Relaxed structures: RuNi3Si8

Biaxial strain was applied to RuNi3Si8 in the (001) plane. Positive strain is tensile. The atoms and the rest of the lattice relaxed, so that the only stress is the imposed one.

RuNi3Si8 (Pm-3m), relaxed in r2SCAN:
{"group": "Pm-3m", "cell": {"a": 5.443}, "sites": [["Ni", "3d", 0, 0, 0.5], ["Ru", "1b", 0.5, 0.5, 0.5], ["Si", "8g", 0.2453, 0.2453, 0.2453]]}

RuNi3Si8 (Pm-3m), +0.8% biaxial strain in the (001) plane, relaxed in r2SCAN:
{"group": "P4/mmm", "cell": {"a": 5.486, "c": 5.38}, "sites": [["Ni", "1b", 0, 0, 0.5], ["Ni", "2f", 0, 0.5, 0], ["Ru", "1d", 0.5, 0.5, 0.5], ["Si", "8r", 0.2453, 0.2453, 0.2453]]}

RuNi3Si8 (Pm-3m), +0.8% biaxial strain in the (001) plane, relaxed in PBEsol:
{"group": "P4/mmm", "cell": {"a": 5.487, "c": 5.381}, "sites": [["Ni", "1b", 0, 0, 0.5], ["Ni", "2f", 0, 0.5, 0], ["Ru", "1d", 0.5, 0.5, 0.5], ["Si", "8r", 0.2454, 0.2454, 0.2455]]}

RuNi3Si8 (Pm-3m), +1.6% biaxial strain in the (001) plane, relaxed in r2SCAN:
{"group": "P4/mmm", "cell": {"a": 5.53, "c": 5.326}, "sites": [["Ni", "1b", 0, 0, 0.5], ["Ni", "2f", 0, 0.5, 0], ["Ru", "1d", 0.5, 0.5, 0.5], ["Si", "8r", 0.2453, 0.2453, 0.2454]]}

RuNi3Si8 (Pm-3m), +1.6% biaxial strain in the (001) plane, relaxed in PBEsol:
{"group": "P4/mmm", "cell": {"a": 5.531, "c": 5.325}, "sites": [["Ni", "1b", 0, 0, 0.5], ["Ni", "2f", 0, 0.5, 0], ["Ru", "1d", 0.5, 0.5, 0.5], ["Si", "8r", 0.2454, 0.2454, 0.2456]]}

RuNi3Si8 (Pm-3m), +2.4% biaxial strain in the (001) plane, relaxed in r2SCAN:
{"group": "P4/mmm", "cell": {"a": 5.573, "c": 5.278}, "sites": [["Ni", "1b", 0, 0, 0.5], ["Ni", "2f", 0, 0.5, 0], ["Ru", "1d", 0.5, 0.5, 0.5], ["Si", "8r", 0.2453, 0.2453, 0.2457]]}

RuNi3Si8 (Pm-3m), +2.4% biaxial strain in the (001) plane, relaxed in PBEsol:
{"group": "P4/mmm", "cell": {"a": 5.574, "c": 5.274}, "sites": [["Ni", "1b", 0, 0, 0.5], ["Ni", "2f", 0, 0.5, 0], ["Ru", "1d", 0.5, 0.5, 0.5], ["Si", "8r", 0.2453, 0.2453, 0.2459]]}

RuNi3Si8 (Pm-3m), +2.4% biaxial strain in the (001) plane, other dimensions held, relaxed in r2SCAN:
{"group": "P4/mmm", "cell": {"a": 5.573, "c": 5.443}, "sites": [["Ni", "1b", 0, 0, 0.5], ["Ni", "2f", 0, 0.5, 0], ["Ru", "1d", 0.5, 0.5, 0.5], ["Si", "8r", 0.2456, 0.2456, 0.2456]]}

RuNi3Si8 (Pm-3m), +2.4% biaxial strain in the (001) plane, other dimensions held, relaxed in PBEsol:
{"group": "P4/mmm", "cell": {"a": 5.574, "c": 5.444}, "sites": [["Ni", "1b", 0, 0, 0.5], ["Ni", "2f", 0, 0.5, 0], ["Ru", "1d", 0.5, 0.5, 0.5], ["Si", "8r", 0.2458, 0.2458, 0.2459]]}
